Relaxed structures: TiN

One point defect at a time was put into TiN: N vacancy; N interstitial. The perfect cell has 54 atoms. Its lattice was held, and the atoms relaxed.

A neutral N vacancy in TiN (Fm-3m), 54-atom cell, relaxed in LDA (Quantum ESPRESSO):
{"group": "Fm-3m", "cell": {"a": 12.522}, "sites": [["N", "24e", 0, 0, 0.3339], ["N", "32f", 0.1669, 0.1669, 0.3331], ["N", "48h", 0, 0.1658, 0.1658], ["Ti", "4b", 0, 0, 0.5], ["Ti", "24e", 0, 0, 0.1735], ["Ti", "32f", 0.166, 0.166, 0.166], ["Ti", "48i", 0, 0.1679, 0.3321]]}

A neutral N interstitial in TiN (Fm-3m), 54-atom cell, relaxed in LDA (Quantum ESPRESSO):
{"group": "Immm", "cell": {"a": 8.855, "b": 8.855, "c": 12.522}, "sites": [["N", "4f", 0.0746, 0, 0.5], ["N", "4f", 0.1593, 0.5, 0], ["N", "4h", 0, 0.3327, 0.5], ["N", "4i", 0, 0, 0.1717], ["N", "8l", 0, 0.3328, 0.1668], ["N", "8m", 0.1669, 0.5, 0.3327], ["N", "8n", 0.1598, 0.1603, 0], ["N", "16o", 0.1687, 0.1689, 0.3333], ["Ti", "2a", 0, 0, 0], ["Ti", "4e", 0.1661, 0.5, 0.5], ["Ti", "4g", 0, 0.3325, 0], ["Ti", "4i", 0, 0, 0.3409], ["Ti", "8l", 0, 0.3325, 0.3333], ["Ti", "8m", 0.1656, 0.5, 0.1664], ["Ti", "8n", 0.18, 0.1872, 0.5], ["Ti", "16o", 0.165, 0.1653, 0.1689]]}
